Relaxed structures: HfZrC2

One point defect at a time was put into HfZrC2: C vacancy; Hf vacancy. The perfect cell has 28 atoms. Its lattice was held, and the atoms relaxed.

HfZrC2 (R-3m), relaxed in r2SCAN+D3(BJ)+SOC:
{"group": "R-3m", "cell": {"a": 3.294, "c": 16.14}, "sites": [["C", "6c", 0, 0, 0.2487], ["Hf", "3b", 0, 0, 0.5], ["Zr", "3a", 0, 0, 0]]}

A neutral C vacancy in HfZrC2 (R-3m), 28-atom cell, relaxed in r2SCAN:
{"group": "R3", "cell": {"a": 8.748, "c": 16.198}, "sites": [["C", "3a", 0, 0, 0.2487], ["C", "9b", 0.044, 0.237, 0.9159], ["C", "9b", 0.0507, 0.2411, 0.4176], ["C", "9b", 0.1405, 0.7109, 0.2482], ["C", "9b", 0.1429, 0.7172, 0.7516], ["Hf", "3a", 0, 0, 0.5013], ["Hf", "9b", 0.0438, 0.2353, 0.166], ["Hf", "9b", 0.1342, 0.716, 0.5024], ["Zr", "3a", 0, 0, 0.9986], ["Zr", "9b", 0.0494, 0.248, 0.6643], ["Zr", "9b", 0.1419, 0.7104, 0.0008]]}

A neutral C vacancy in HfZrC2 (R-3m), 28-atom cell, relaxed in r2SCAN+D3(BJ)+SOC:
{"group": "R3", "cell": {"a": 8.716, "c": 16.14}, "sites": [["C", "3a", 0, 0, 0.2487], ["C", "9b", 0.044, 0.237, 0.9158], ["C", "9b", 0.0506, 0.2412, 0.4177], ["C", "9b", 0.1405, 0.7109, 0.2481], ["C", "9b", 0.1428, 0.7172, 0.7516], ["Hf", "3a", 0, 0, 0.5012], ["Hf", "9b", 0.0439, 0.2354, 0.166], ["Hf", "9b", 0.1345, 0.7159, 0.5023], ["Zr", "3a", 0, 0, 0.9986], ["Zr", "9b", 0.0493, 0.2476, 0.6644], ["Zr", "9b", 0.1419, 0.7105, 0.0008]]}

A neutral Hf vacancy in HfZrC2 (R-3m), 28-atom cell, relaxed in r2SCAN:
{"group": "R-3", "cell": {"a": 8.748, "c": 16.198}, "sites": [["C", "6c", 0, 0, 0.2514], ["C", "18f", 0.0432, 0.2359, 0.9144], ["C", "18f", 0.0512, 0.2533, 0.4143], ["Hf", "18f", 0.0496, 0.241, 0.1666], ["Zr", "3a", 0, 0, 0], ["Zr", "18f", 0.0494, 0.2352, 0.6634]]}

A neutral Hf vacancy in HfZrC2 (R-3m), 28-atom cell, relaxed in r2SCAN+D3(BJ)+SOC:
{"group": "R-3", "cell": {"a": 8.716, "c": 16.14}, "sites": [["C", "6c", 0, 0, 0.2513], ["C", "18f", 0.0433, 0.236, 0.9144], ["C", "18f", 0.0512, 0.2529, 0.4145], ["Hf", "18f", 0.0496, 0.241, 0.1666], ["Zr", "3a", 0, 0, 0], ["Zr", "18f", 0.0494, 0.2352, 0.6634]]}
